Y3Sn2Ge2 (Cmcm)

Y3Sn2Ge2 was modelled from Y3Ge4 (Cmcm) by replacing 50% of the Ge by Sn in an ordered pattern.

VASP relaxed the cell in r2SCAN, with PBE PAW potentials (Ge_d, Y_sv, Sn_d), a 500 eV cutoff, Gaussian smearing of 0.1 eV. That geometry also served for BLYP (VASP). A copy was also relaxed with PBEsol (GPAW) and the machine-learned potential PET-MAD-S 1.6.

Computing times, on virtual CPUs of a shared Intel Xeon server
Method | k-points | One run
r2SCAN (VASP) | 9×9×2 | not given
PBEsol (GPAW) | 9×9×2 | 4.4 min on 8 CPUs
BLYP (VASP) | 9×9×2 | not given
PET-MAD-S 1.6 | n/a | under 1 s on 1 CPU
One run is the wall time to compute the 14-atom cell from scratch, at fixed geometry with those k-points, plus any analysis of its bands, orbitals and charges, which differs between methods.

The density of states is a broadened average over interpolated bands, and can be 20% or more from the value at the Fermi level itself.

The crystal is orthorhombic (Cmcm). Its primitive cell in POSCAR format:
Y3Sn2Ge2
1.0
2.1038 -5.519 0
2.1038 5.519 0
0 0 14.8365
Sn Ge Y
4 4 6
Direct
0 0 0
0 0 0.5
0.218 0.782 0.25
0.782 0.218 0.75
0.6199 0.3801 0.6095
0.3801 0.6199 0.3905
0.3801 0.6199 0.1095
0.6199 0.3801 0.8905
0.9461 0.0539 0.25
0.0539 0.9461 0.75
0.6749 0.3251 0.0931
0.3251 0.6749 0.9069
0.3251 0.6749 0.5931
0.6749 0.3251 0.4069

Property | Method and value
Formation energy (eV/atom) | r2SCAN gives −0.828, PBEsol gives −0.829, PET-MAD-S 1.6 gives −0.812
Volume per atom (Å³) | r2SCAN gives 24.61, PBEsol gives 23.74, PET-MAD-S 1.6 gives 24.74
Bulk modulus (GPa) | PET-MAD-S 1.6 gives 64
Density of states within 0.4 eV of E_F (states/eV per atom) | r2SCAN gives 0.34, PBEsol gives 0.39, BLYP gives 0.39

It has no band gap in r2SCAN.

At 0 K, PET-MAD-S 1.6 finds no imaginary vibration in a supercell of 56 atoms.